Relaxed structures: TaS2

Sheets with different numbers of (0001) layers were taken from layered TaS2, stacked as in the bulk. Each sheet stands free in vacuum, and its atoms and in-plane lattice relaxed.

A sheet of TaS2 (R-3m), 4 layers, relaxed in PBE+D3(BJ) (VASP):
12
Lattice="3.3328 0 0 -1.6664 2.8863 0 0 0 33.9405" pbc="T T F"
S 1.666 0.962 6.515
Ta 0 1.924 8.065
S 0 0 9.606
S 0 1.924 12.459
Ta 0 0 14.002
S 1.666 0.962 15.545
S 0 0 18.395
Ta 1.666 0.962 19.938
S 0 1.924 21.481
S 1.666 0.962 24.335
Ta 0 1.924 25.875
S 0 0 27.425
